Cubic RbLaV2O6 from first principles

RbLaV2O6 was built from RbBiV2O6 (I-42m; itself made from SrMoO3 by substitution) by replacing Bi by La.

How was it computed?
We optimised the atoms and lattice with plane-wave r2SCAN in VASP, keeping the symmetry. For comparison we relaxed it with the machine-learned potential PET-OMat-S.

Computing times, on virtual CPUs of a shared Intel Xeon server
Method | k-points | One run
r2SCAN (VASP) | 7×7×7 | not given
r2SCAN (GPAW) | 7×7×7 | 8.3 min on 8 CPUs
rSCAN (VASP) | 7×7×7 | not given
HSE06 (VASP) | 4×4×4 | not given
PET-OMat-S | n/a | under 1 s on 1 CPU
One run is the wall time to compute the 10-atom cell from scratch, at fixed geometry with those k-points, plus any analysis of its bands, orbitals and charges, which differs between methods.

A machine-learned potential finds that this structure, once disturbed, distorts and gains at least 21 meV per atom. The density of states is a broadened average over interpolated bands, and can be 20% or more from the value at the Fermi level itself.

Where are the atoms?
data_RbLaV2O6
_symmetry_space_group_name_H-M 'Fm-3m'
_symmetry_Int_Tables_number 225
_cell_length_a 7.714
_cell_length_b 7.714
_cell_length_c 7.714
_cell_angle_alpha 90
_cell_angle_beta 90
_cell_angle_gamma 90
loop_
_atom_site_label
_atom_site_fract_x
_atom_site_fract_y
_atom_site_fract_z
O1 0 0.25 0.25
V1 0.25 0.25 0.25
Rb1 0 0 0
La1 0 0 0.5

What does the calculation predict?
Property | r2SCAN | PET-OMat-S
Formation energy (eV/atom) | −2.847 | n/a
Volume per atom (Å³) | 11.48 | 12.10
Bulk modulus (GPa) | n/a | 168
Density of states at E_F (states/eV per atom) | 0.34 | n/a

It has no band gap in r2SCAN, and the states at the Fermi level are mainly V d.

What is known of its stability?
At 0 K, PET-OMat-S finds it unstable, with imaginary vibration at the zone centre (down to 604i cm⁻¹).